Relaxed structures: Sr2AgBi

One point defect at a time was put into Sr2AgBi: Sr vacancy; H interstitial. The perfect cell has 32 atoms. Its lattice was held, and the atoms relaxed.

Sr2AgBi (Fm-3m), relaxed in GAM (VASP):
{"group": "Fm-3m", "cell": {"a": 8.268}, "sites": [["Ag", "4a", 0, 0, 0], ["Bi", "4b", 0, 0, 0.5], ["Sr", "8c", 0.25, 0.25, 0.25]]}

A neutral Sr vacancy in Sr2AgBi (Fm-3m), 32-atom cell, relaxed in r2SCAN (our DFT code):
{"group": "F-43m", "cell": {"a": 16.06}, "sites": [["Ag", "16e", 0.1244, 0.1244, 0.6244], ["Ag", "16e", 0.1307, 0.1307, 0.1307], ["Bi", "16e", 0.1231, 0.1231, 0.3769], ["Bi", "16e", 0.1264, 0.1264, 0.8736], ["Sr", "4b", 0, 0, 0.5], ["Sr", "4c", 0.25, 0.25, 0.25], ["Sr", "4d", 0.25, 0.25, 0.75], ["Sr", "24f", 0, 0, 0.2376], ["Sr", "24g", 0.0004, 0.25, 0.75]]}

A neutral Sr vacancy in Sr2AgBi (Fm-3m), 32-atom cell, relaxed in PBEsol (our DFT code):
{"group": "F-43m", "cell": {"a": 15.832}, "sites": [["Ag", "16e", 0.1246, 0.1246, 0.6246], ["Ag", "16e", 0.1306, 0.1306, 0.1306], ["Bi", "16e", 0.1234, 0.1234, 0.3766], ["Bi", "16e", 0.1258, 0.1258, 0.8742], ["Sr", "4b", 0, 0, 0.5], ["Sr", "4c", 0.25, 0.25, 0.25], ["Sr", "4d", 0.25, 0.25, 0.75], ["Sr", "24f", 0, 0, 0.2392], ["Sr", "24g", 0.0006, 0.25, 0.75]]}

A neutral Sr vacancy in Sr2AgBi (Fm-3m), 32-atom cell, relaxed in GAM (VASP):
{"group": "F-43m", "cell": {"a": 16.535}, "sites": [["Ag", "16e", 0.1247, 0.1247, 0.6247], ["Ag", "16e", 0.1284, 0.1284, 0.1284], ["Bi", "16e", 0.1237, 0.1237, 0.3763], ["Bi", "16e", 0.1245, 0.1245, 0.8755], ["Sr", "4b", 0, 0, 0.5], ["Sr", "4c", 0.25, 0.25, 0.25], ["Sr", "4d", 0.25, 0.25, 0.75], ["Sr", "24f", 0, 0, 0.2427], ["Sr", "24g", 0.0016, 0.25, 0.75]]}

A neutral H interstitial in Sr2AgBi (Fm-3m), 32-atom cell, relaxed in r2SCAN (our DFT code):
33
Lattice="0 8.0301 8.0301 8.0301 0 8.0301 8.0301 8.0301 0" pbc="T T T"
Sr 1.957 1.957 1.927
Sr 5.948 5.973 2.052
Bi 4.015 3.662 3.985
H 4.015 6.506 3.984
Bi 7.979 8.015 3.985
Sr 2.082 5.973 5.917
Sr 5.948 5.973 5.917
Sr 6.073 1.957 6.043
Sr 10.046 6.018 5.984
Sr 9.987 9.987 6.043
Sr 6.054 10.068 6.024
Bi 4.015 8.015 7.949
Ag 4.015 4.007 7.992
Bi 8.03 4.09 8
Ag 8.03 7.954 8
Bi 8.03 12.12 8
Ag 8.03 15.984 8
Bi 12.045 8.015 8.051
Sr 6.014 6.018 10.015
Sr 6.073 9.987 9.957
Sr 10.006 10.069 9.976
Sr 14.084 10.069 9.976
Sr 10.046 14.048 10.015
Sr 10.112 5.973 10.082
Ag 8.038 4.007 12.015
Ag 4.015 8.034 12.015
Bi 8.081 8.015 12.015
Ag 12.045 8.326 12.015
Ag 8.022 12.037 12.015
Bi 12.045 12.003 12.015
Sr 14.044 14.048 14.014
Sr 10.006 10.068 14.054
Ag 12.045 12.037 16.038

A neutral H interstitial in Sr2AgBi (Fm-3m), 32-atom cell, relaxed in PBEsol (our DFT code):
33
Lattice="0 7.916 7.916 7.916 0 7.916 7.916 7.916 0" pbc="T T T"
Sr 1.933 1.936 1.903
Sr 5.865 5.896 2.02
Ag 3.958 0.045 3.928
Bi 3.958 3.645 3.928
H 3.958 6.424 3.926
Bi 7.874 7.895 3.928
Sr 2.051 5.896 5.835
Sr 5.865 5.896 5.835
Sr 9.915 5.928 5.887
Sr 5.983 1.936 5.953
Sr 5.986 9.918 5.956
Sr 9.849 9.852 5.953
Bi 3.958 7.895 7.845
Ag 3.958 3.955 7.887
Bi 7.916 4.04 7.886
Ag 7.916 7.816 7.886
Bi 11.874 7.895 7.928
Bi 7.916 11.956 7.886
Ag 7.916 15.732 7.886
Sr 5.983 9.852 9.819
Sr 9.846 9.918 9.816
Sr 13.902 9.918 9.816
Sr 5.917 5.928 9.885
Sr 9.966 5.896 9.936
Sr 9.915 13.844 9.885
Ag 7.915 3.955 11.844
Bi 7.958 7.895 11.844
Ag 11.874 8.229 11.844
Bi 11.874 11.753 11.844
Ag 7.917 11.871 11.844
Sr 13.833 13.844 13.803
Sr 9.846 9.918 13.872
Ag 11.874 11.871 15.801

A neutral H interstitial in Sr2AgBi (Fm-3m), 32-atom cell, relaxed in GAM (VASP):
33
Lattice="0 8.2676 8.2676 8.2676 0 8.2676 8.2676 8.2676 0" pbc="T T T"
Sr 2.026 2.029 1.996
Sr 6.128 6.17 2.11
Bi 4.134 3.813 4.103
H 4.134 6.633 4.108
Bi 8.233 8.259 4.102
Sr 2.142 6.171 6.096
Sr 6.126 6.171 6.096
Sr 6.241 2.029 6.211
Sr 10.338 6.194 6.163
Sr 10.294 10.296 6.211
Sr 6.233 10.361 6.201
Ag 4.134 4.12 8.238
Bi 8.267 4.199 8.237
Ag 8.269 8.191 8.236
Bi 4.134 8.261 8.201
Bi 8.268 12.466 8.237
Ag 8.266 16.459 8.236
Bi 12.401 8.256 8.27
Sr 6.195 6.195 10.306
Sr 6.241 10.296 10.263
Sr 10.305 10.36 10.272
Sr 14.498 10.36 10.272
Sr 10.34 14.463 10.306
Sr 10.407 6.17 10.377
Ag 8.265 4.121 12.37
Ag 4.134 8.289 12.371
Bi 8.303 8.259 12.37
Ag 12.401 8.495 12.371
Bi 12.401 12.345 12.37
Ag 8.27 12.388 12.37
Sr 14.465 14.462 14.43
Sr 10.302 10.361 14.468
Ag 12.401 12.39 16.501
